Relaxed structures: Na2AuCoO4

In Na2AuCoO4, every Na atom was replaced by Li, K or Ag. Each began in the structure of Na2AuCoO4, and the atoms and the lattice relaxed within its symmetry.

Na2AuCoO4 (Pm), spin-polarized, relaxed in PBEsol:
{"group": "Pm", "cell": {"a": 3.6, "b": 5.66, "c": 5.781, "beta": 108.14}, "sites": [["Au", "1b", 0.2894, 0.5, 0.5788], ["Co", "1a", 0.284, 0, 0.568], ["Na", "1a", 0.9986, 0, 0.9974], ["Na", "1b", 0.5703, 0.5, 0.1405], ["O", "2c", 0.1715, 0.2358, 0.3426], ["O", "2c", 0.4019, 0.2256, 0.8043]]}

Na2AuCoO4 (started in Pm), spin-polarized, relaxed in r2SCAN:
{"group": "Amm2", "cell": {"a": 5.664, "b": 3.541, "c": 11.033}, "sites": [["Au", "2b", 0.5, 0, 0.2894], ["Co", "2a", 0, 0, 0.2838], ["Na", "2a", 0, 0, 0.001], ["Na", "2b", 0.5, 0, 0.5692], ["O", "4c", 0.225, 0, 0.4022], ["O", "4c", 0.2361, 0, 0.1707]]}

Na2AuCoO4 (started in Pm), spin-polarized, relaxed in r2SCANh:
{"group": "Amm2", "cell": {"a": 5.642, "b": 3.538, "c": 11.032}, "sites": [["Au", "2b", 0.5, 0, 0.2892], ["Co", "2a", 0, 0, 0.2838], ["Na", "2a", 0, 0, 0.0018], ["Na", "2b", 0.5, 0, 0.5688], ["O", "4c", 0.2253, 0, 0.4018], ["O", "4c", 0.2364, 0, 0.171]]}

Ag2AuCoO4 (Pm), held on the lattice of Na2AuCoO4, spin-polarized, relaxed in PBEsol:
{"group": "Pm", "cell": {"a": 3.6, "b": 5.66, "c": 5.781, "beta": 108.14}, "sites": [["Ag", "1a", 0.9906, 0, 0.9795], ["Ag", "1b", 0.5776, 0.5, 0.1563], ["Au", "1b", 0.2859, 0.5, 0.572], ["Co", "1a", 0.2872, 0, 0.5743], ["O", "2c", 0.1691, 0.2249, 0.3401], ["O", "2c", 0.4048, 0.2321, 0.808]]}

Ag2AuCoO4 (Pm), held on the lattice of Na2AuCoO4, spin-polarized, relaxed in r2SCAN:
{"group": "Pm", "cell": {"a": 3.541, "b": 5.664, "c": 5.794, "beta": 107.79}, "sites": [["Ag", "1a", 0.9926, 0, 0.9895], ["Ag", "1b", 0.5753, 0.5, 0.148], ["Au", "1b", 0.2868, 0.5, 0.5736], ["Co", "1a", 0.2864, 0, 0.5725], ["O", "2c", 0.1733, 0.2276, 0.3418], ["O", "2c", 0.4007, 0.2308, 0.8056]]}
